Relaxed structures: TaMnGa2

One point defect at a time was put into TaMnGa2: Ga vacancy; Mn-on-Ga antisite; Ga-on-Ta antisite. The perfect cell has 32 atoms. Its lattice was held, and the atoms relaxed.

TaMnGa2 (P4/mmm), spin-polarized, relaxed in r2SCAN:
{"group": "P4/mmm", "cell": {"a": 3.956, "c": 3.882}, "sites": [["Ga", "2e", 0, 0.5, 0.5], ["Mn", "1c", 0.5, 0.5, 0], ["Ta", "1a", 0, 0, 0]]}

TaMnGa2 (P4/mmm), spin-polarized, relaxed in PBEsol:
{"group": "P4/mmm", "cell": {"a": 3.856, "c": 3.91}, "sites": [["Ga", "2e", 0, 0.5, 0.5], ["Mn", "1c", 0.5, 0.5, 0], ["Ta", "1a", 0, 0, 0]]}

A neutral Ga vacancy in TaMnGa2 (P4/mmm), 32-atom cell, spin-polarized, relaxed in r2SCAN:
{"group": "Fmmm", "cell": {"a": 7.764, "b": 15.823, "c": 15.823}, "sites": [["Ga", "4b", 0, 0, 0.5], ["Ga", "8c", 0, 0.25, 0.25], ["Ga", "8h", 0, 0.2492, 0.5], ["Ga", "8i", 0, 0, 0.2529], ["Ga", "16m", 0, 0.1233, 0.1199], ["Ga", "16m", 0, 0.1236, 0.3754], ["Mn", "16k", 0.25, 0.1242, 0.25], ["Mn", "16o", 0.2499, 0.1239, 0.5], ["Ta", "16j", 0.25, 0.25, 0.1249], ["Ta", "16n", 0.2409, 0, 0.1244]]}

A neutral Ga vacancy in TaMnGa2 (P4/mmm), 32-atom cell, spin-polarized, relaxed in PBEsol:
{"group": "Fmmm", "cell": {"a": 7.821, "b": 15.426, "c": 15.426}, "sites": [["Ga", "4a", 0, 0, 0], ["Ga", "8c", 0, 0.25, 0.25], ["Ga", "8h", 0, 0.2483, 0], ["Ga", "8i", 0, 0, 0.2472], ["Ga", "16m", 0, 0.1227, 0.125], ["Ga", "16m", 0, 0.1237, 0.3835], ["Mn", "16k", 0.25, 0.1214, 0.25], ["Mn", "16o", 0.2468, 0.127, 0], ["Ta", "16j", 0.25, 0.25, 0.1263], ["Ta", "16n", 0.2375, 0, 0.3808]]}

A neutral Mn-on-Ga antisite in TaMnGa2 (P4/mmm), 32-atom cell, spin-polarized, relaxed in r2SCAN:
{"group": "Fmmm", "cell": {"a": 7.764, "b": 15.823, "c": 15.823}, "sites": [["Ga", "4b", 0, 0, 0.5], ["Ga", "8c", 0, 0.25, 0.25], ["Ga", "8h", 0, 0.2486, 0.5], ["Ga", "8i", 0, 0, 0.2482], ["Ga", "16m", 0, 0.1221, 0.1198], ["Ga", "16m", 0, 0.1256, 0.3747], ["Mn", "4a", 0, 0, 0], ["Mn", "16k", 0.25, 0.1259, 0.25], ["Mn", "16o", 0.2482, 0.1237, 0], ["Ta", "16j", 0.25, 0.25, 0.1252], ["Ta", "16n", 0.2466, 0, 0.3739]]}

A neutral Mn-on-Ga antisite in TaMnGa2 (P4/mmm), 32-atom cell, spin-polarized, relaxed in PBEsol:
{"group": "Fmmm", "cell": {"a": 7.821, "b": 15.426, "c": 15.426}, "sites": [["Ga", "4a", 0, 0, 0], ["Ga", "8c", 0, 0.25, 0.25], ["Ga", "8h", 0, 0.2447, 0], ["Ga", "8i", 0, 0, 0.2488], ["Ga", "16m", 0, 0.1234, 0.3828], ["Ga", "16m", 0, 0.1239, 0.1253], ["Mn", "4b", 0, 0, 0.5], ["Mn", "16k", 0.25, 0.1238, 0.25], ["Mn", "16o", 0.2472, 0.1243, 0.5], ["Ta", "16j", 0.25, 0.25, 0.125], ["Ta", "16n", 0.2447, 0, 0.3788]]}

A neutral Ga-on-Ta antisite in TaMnGa2 (P4/mmm), 32-atom cell, spin-polarized, relaxed in r2SCAN:
{"group": "I4/mmm", "cell": {"a": 11.188, "c": 7.764}, "sites": [["Ga", "2a", 0, 0, 0], ["Ga", "16k", 0.1251, 0.3749, 0.25], ["Ga", "16m", 0.125, 0.125, 0.2539], ["Mn", "8i", 0, 0.2346, 0], ["Mn", "8j", 0, 0.2487, 0.5], ["Ta", "2b", 0, 0, 0.5], ["Ta", "4c", 0, 0.5, 0], ["Ta", "8h", 0.2491, 0.2491, 0]]}

A neutral Ga-on-Ta antisite in TaMnGa2 (P4/mmm), 32-atom cell, spin-polarized, relaxed in PBEsol:
{"group": "I4/mmm", "cell": {"a": 10.908, "c": 7.821}, "sites": [["Ga", "2a", 0, 0, 0], ["Ga", "16k", 0.1252, 0.3748, 0.25], ["Ga", "16m", 0.1245, 0.1245, 0.2524], ["Mn", "8i", 0, 0.2352, 0], ["Mn", "8j", 0, 0.2491, 0.5], ["Ta", "2b", 0, 0, 0.5], ["Ta", "4c", 0, 0.5, 0], ["Ta", "8h", 0.2499, 0.2499, 0.5]]}
